TiWNS (P-6m2)

The starting structure is that of Nb2SC (P6_3/mmc), with Nb replaced by equal parts of Ti and W and C replaced by N in one ordered arrangement.

Method
The geometry is from PBEsol (VASP, 520 eV cutoff) under symmetry constraints. Values from the machine-learned potential PET-OMat-S follow a separate relaxation.

Computing times, on virtual CPUs of a shared server
Method | k-points | One run
PBEsol (VASP) | 14×14×4 | 4 min on 1 CPU
LAK (VASP) | 14×14×4 | 6.9 min on 2 CPUs
PET-OMat-S | n/a | under 1 s on 1 CPU
One run is the wall time to compute the 8-atom cell from scratch, at fixed geometry with those k-points, plus any analysis of its bands, orbitals and charges, which differs between methods.

The density of states is a broadened average over interpolated bands, and can be 20% or more from the value at the Fermi level itself. The formation energy's elemental references include the S8 molecule.

Structure
{"space_group": "P-6m2 (No. 187)", "abc_angstrom": [3.18, 3.18, 11.162], "angles": [90, 90, 120], "sites": [["N", "2g", 0, 0, 0.2573], ["S", "1d", 0.3333, 0.6667, 0.5], ["S", "1e", 0.6667, 0.3333, 0], ["Ti", "2i", 0.6667, 0.3333, 0.3463], ["W", "2h", 0.3333, 0.6667, 0.1631]]}

Stability
At 0 K, PET-OMat-S finds no imaginary vibration in a supercell of 32 atoms.

Properties
Formation energy (eV/atom): PBEsol gives −0.876, PET-OMat-S gives −0.769
Volume per atom (Å³): PBEsol gives 12.22, PET-OMat-S gives 12.61
Bulk modulus (GPa): PET-OMat-S gives 161
Density of states at E_F (states/eV per atom): PBEsol gives 0.56

It has no band gap in PBEsol, and the states at the Fermi level are mainly W d and Ti d.